Relaxed structures: HfZrO4

In HfZrO4, every Hf atom was replaced by Ti, Ge or Nb. Each began in the structure of HfZrO4, and the atoms and the lattice relaxed within its symmetry.

TiZrO4 (P-4m2), held on the lattice of HfZrO4, relaxed in PBE (VASP):
{"group": "P-4m2", "cell": {"a": 3.605, "c": 5.255}, "sites": [["O", "2g", 0, 0.5, 0.3381], ["O", "2g", 0, 0.5, 0.8175], ["Ti", "1c", 0.5, 0.5, 0.5], ["Zr", "1a", 0, 0, 0]]}
